Relaxed structures: Sn2BiSb3Te8

One point defect at a time was put into Sn2BiSb3Te8: Sb vacancy (site 2 of 3); Te vacancy (site 5 of 8). The perfect cell has 42 atoms. Its lattice was held, and the atoms relaxed.

Sn2BiSb3Te8 (Cm), relaxed in r2SCAN+rVV10 (our DFT code):
{"group": "Cm", "cell": {"a": 7.538, "b": 4.352, "c": 28.264, "beta": 95.1}, "sites": [["Bi", "2a", 0.287, 0.5, 0.3621], ["Sb", "2a", 0.2126, 0.5, 0.1357], ["Sb", "2a", 0.2138, 0, 0.6397], ["Sb", "2a", 0.2868, 0, 0.8619], ["Sn", "2a", 0.001, 0.5, 0.503], ["Sn", "2a", 0.4998, 0.5, 0.9988], ["Te", "2a", 0.065, 0, 0.1943], ["Te", "2a", 0.0661, 0.5, 0.6983], ["Te", "2a", 0.1437, 0.5, 0.9318], ["Te", "2a", 0.145, 0, 0.4358], ["Te", "2a", 0.3552, 0, 0.0655], ["Te", "2a", 0.3563, 0.5, 0.5695], ["Te", "2a", 0.4334, 0, 0.3005], ["Te", "2a", 0.4342, 0.5, 0.8031]]}

Sn2BiSb3Te8 (Cm), relaxed in rVV10 (our DFT code):
{"group": "Cm", "cell": {"a": 7.717, "b": 4.456, "c": 28.15, "beta": 95.24}, "sites": [["Bi", "2a", 0.2861, 0.5, 0.3591], ["Sb", "2a", 0.2138, 0.5, 0.139], ["Sb", "2a", 0.2149, 0, 0.6426], ["Sb", "2a", 0.2856, 0, 0.8589], ["Sn", "2a", 0.001, 0.5, 0.5027], ["Sn", "2a", 0.4996, 0.5, 0.999], ["Te", "2a", 0.0661, 0, 0.1986], ["Te", "2a", 0.0672, 0.5, 0.7022], ["Te", "2a", 0.1433, 0.5, 0.9303], ["Te", "2a", 0.1445, 0, 0.4339], ["Te", "2a", 0.3557, 0, 0.0672], ["Te", "2a", 0.3568, 0.5, 0.5707], ["Te", "2a", 0.4324, 0, 0.2966], ["Te", "2a", 0.433, 0.5, 0.7991]]}

A neutral Sb vacancy (site 2 of 3) in Sn2BiSb3Te8 (Cm), 42-atom cell, relaxed in r2SCAN+rVV10 (our DFT code):
41
Lattice="-6.5281 -3.769 0 0 7.538 0 2.176 -1.2563 -28.1518" pbc="T T T"
Te -4.351 -2.511 -26.333
Te -2.178 1.257 -26.319
Te -0.001 5.024 -26.333
Sb -4.351 0.004 -24.334
Sb -0.005 0.003 -24.338
Sb -2.179 3.766 -24.334
Te -2.175 -1.247 -22.666
Te -4.348 2.511 -22.667
Te -0.007 2.507 -22.666
Te -4.352 -2.518 -19.722
Te -2.18 1.258 -19.716
Te 0.005 5.028 -19.722
Bi -4.352 0.01 -17.947
Bi 0.013 -0.008 -17.941
Bi -2.185 3.763 -17.947
Te -2.176 -1.26 -15.903
Te -4.353 2.513 -15.906
Te 0.003 2.514 -15.903
Sn -4.35 -2.475 -13.895
Sn -2.135 1.233 -13.891
Sn -0.032 5.005 -13.895
Te -4.359 0.027 -12.236
Te 0.05 -0.029 -12.233
Te -2.203 3.761 -12.236
Sb -2.175 -1.255 -9.854
Sb -0.001 2.511 -9.854
Te -4.351 -2.483 -8.452
Te -0.025 5.01 -8.452
Te -2.135 1.233 -8.425
Te -4.355 0.021 -5.619
Te 0.013 -0.007 -5.62
Te -2.196 3.761 -5.619
Sb -2.178 -1.253 -3.953
Sb -4.357 2.516 -3.974
Sb -0.004 2.513 -3.953
Te -4.353 -2.496 -1.937
Te -2.169 1.252 -1.939
Te -0.016 5.018 -1.937
Sn -4.355 0.001 -0.071
Sn -0.006 0.003 -0.075
Sn -2.178 3.771 -0.071

A neutral Sb vacancy (site 2 of 3) in Sn2BiSb3Te8 (Cm), 42-atom cell, relaxed in rVV10 (our DFT code):
41
Lattice="-6.6833 -3.8586 0 0 7.7172 0 2.2278 -1.2862 -28.0325" pbc="T T T"
Te -4.455 -2.57 -26.18
Te -2.23 1.287 -26.162
Te -0.002 5.143 -26.18
Sb -4.457 0.006 -24.138
Sb -0.006 0.004 -24.141
Sb -2.233 3.857 -24.138
Te -2.229 -1.277 -22.454
Te -4.452 2.571 -22.452
Te -0.009 2.569 -22.454
Te -4.452 -2.576 -19.73
Te -2.228 1.286 -19.727
Te 0.005 5.143 -19.73
Bi -4.45 0.012 -17.931
Bi 0.015 -0.008 -17.926
Bi -2.235 3.848 -17.931
Te -2.223 -1.288 -15.871
Te -4.454 2.572 -15.872
Te 0.004 2.569 -15.871
Sn -4.452 -2.526 -13.8
Sn -2.176 1.257 -13.808
Sn -0.038 5.118 -13.8
Te -4.458 0.028 -12.102
Te 0.052 -0.03 -12.102
Te -2.253 3.846 -12.102
Sb -2.229 -1.291 -9.758
Sb 0.003 2.576 -9.758
Te -4.459 -2.616 -8.354
Te 0.036 5.17 -8.354
Te -2.254 1.301 -8.343
Te -4.459 0.011 -5.717
Te -0.003 0.002 -5.718
Te -2.239 3.856 -5.717
Sb -4.458 2.574 -4.066
Sb -2.229 -1.284 -4.033
Sb -0.003 2.572 -4.033
Te -4.461 -2.554 -1.97
Te -2.224 1.284 -1.975
Te -0.019 5.14 -1.97
Sn -4.46 0.004 -0.076
Sn -0.002 0.001 -0.081
Sn -2.233 3.861 -0.076

A neutral Te vacancy (site 5 of 8) in Sn2BiSb3Te8 (Cm), 42-atom cell, relaxed in r2SCAN+rVV10 (our DFT code):
41
Lattice="-6.5281 -3.769 0 0 7.538 0 2.176 -1.2563 -28.1518" pbc="T T T"
Te -4.378 -2.499 -26.38
Te -2.2 1.272 -26.38
Te -0.024 5.039 -26.382
Sb -4.359 0.004 -24.357
Sb 0.017 0.015 -24.41
Sb -2.18 3.747 -24.41
Te -2.199 -1.243 -22.764
Te -4.374 2.536 -22.731
Te -0.031 2.52 -22.731
Te -4.368 -2.501 -19.655
Te -2.194 1.264 -19.655
Te -0.019 5.036 -19.659
Bi -4.368 0.009 -17.92
Bi -0.015 0.009 -17.919
Bi -2.191 3.778 -17.919
Te -2.191 -1.248 -15.839
Te -4.368 2.525 -15.837
Te -0.018 2.521 -15.837
Sn -4.363 -2.517 -13.934
Sn -2.177 1.268 -13.934
Sn -0.02 5.037 -13.933
Te -0.012 0.007 -12.068
Te -2.188 3.776 -12.068
Te -4.365 0.007 -12.04
Sb -2.187 -1.25 -10.074
Sb -4.357 2.505 -10.059
Sb 0.004 2.521 -10.059
Te -4.358 -2.474 -8.416
Te -2.213 1.242 -8.416
Te 0.015 5.017 -8.414
Te 0.051 -0.004 -5.487
Te -2.147 3.727 -5.487
Sb -4.325 2.332 -4.02
Sb 0.17 2.579 -4.02
Sb -2.087 -1.308 -3.859
Te -4.358 -2.523 -1.956
Te -2.17 1.267 -1.956
Te -0.033 5.045 -1.995
Sn -4.276 -0.044 -0.188
Sn -6.518 -3.745 -0.074
Sn -2.192 3.748 -0.074

A neutral Te vacancy (site 5 of 8) in Sn2BiSb3Te8 (Cm), 42-atom cell, relaxed in rVV10 (our DFT code):
41
Lattice="-6.6833 -3.8586 0 0 7.7172 0 2.2278 -1.2862 -28.0325" pbc="T T T"
Te -4.448 -2.566 -26.213
Te -2.229 1.276 -26.213
Te -0.008 5.15 -26.214
Sb -4.468 0.007 -24.174
Sb 0.017 0.01 -24.173
Sb -2.228 3.839 -24.173
Te -2.227 -1.286 -22.532
Te -4.458 2.574 -22.497
Te -0.002 2.574 -22.497
Te -4.451 -2.57 -19.705
Te -2.227 1.281 -19.705
Te -0.003 5.147 -19.706
Bi -4.46 0.002 -17.938
Bi 0 0.002 -17.941
Bi -2.229 3.858 -17.941
Te -2.225 -1.288 -15.852
Te -4.456 2.574 -15.85
Te -0.001 2.572 -15.85
Sn -4.456 -2.584 -13.896
Sn -2.218 1.292 -13.896
Sn -0.012 5.152 -13.9
Te -4.451 -0.003 -11.973
Te -0.002 -0.002 -12.005
Te -2.227 3.861 -12.005
Sb -2.232 -1.284 -9.966
Sb -4.454 2.564 -9.946
Sb 0.008 2.576 -9.946
Te -4.455 -2.531 -8.287
Te -2.264 1.265 -8.287
Te 0.039 5.122 -8.277
Te 0.005 0.003 -5.577
Te -2.228 3.853 -5.577
Sb -2.297 -1.246 -3.985
Sb -4.46 2.487 -4.013
Sb 0.072 2.619 -4.013
Te -4.453 -2.613 -2.015
Te -2.192 1.304 -2.015
Te -0.042 5.169 -2.014
Sn -4.455 -0.001 -0.153
Sn -0.001 0.001 -0.047
Sn -2.23 3.859 -0.047

A neutral Te vacancy (site 5 of 8) in Sn2BiSb3Te8 (Cm), 42-atom cell, relaxed in SCAN+rVV10 (VASP):
41
Lattice="-6.5311 -3.7708 0 0 7.5415 0 2.177 -1.2569 -27.787" pbc="T T T"
Te -4.359 -2.507 -26.039
Te -2.185 1.258 -26.039
Te -0.006 5.031 -26.037
Sb 0.031 0.007 -24.071
Sb -2.168 3.741 -24.071
Sb -4.354 0 -24.04
Te -2.186 -1.252 -22.432
Te -4.363 2.527 -22.389
Te -0.016 2.515 -22.389
Te -4.376 -2.498 -19.454
Te -2.202 1.268 -19.454
Te -0.026 5.043 -19.457
Bi -4.379 0.015 -17.702
Bi -0.027 0.014 -17.709
Bi -2.203 3.787 -17.709
Te -2.201 -1.243 -15.647
Te -4.373 2.53 -15.645
Te -0.024 2.522 -15.645
Sn -0.026 5.042 -13.78
Sn -4.375 -2.521 -13.717
Sn -2.181 1.278 -13.717
Te -4.374 0.011 -11.852
Te -0.017 0.005 -11.875
Te -2.19 3.783 -11.875
Sb -2.196 -1.246 -9.901
Sb -4.365 2.512 -9.882
Sb -0.004 2.524 -9.882
Te -4.366 -2.464 -8.229
Te -2.226 1.242 -8.229
Te 0.016 5.019 -8.224
Te 0.046 -0.001 -5.494
Te -2.153 3.731 -5.494
Sb -4.334 2.346 -3.982
Sb 0.156 2.58 -3.982
Sb -2.129 -1.285 -3.872
Te -4.348 -2.544 -1.993
Te -2.148 1.267 -1.993
Te -0.022 5.041 -2.003
Sn -4.281 -0.042 -0.193
Sn -6.505 -3.762 -0.089
Sn -2.172 3.744 -0.089
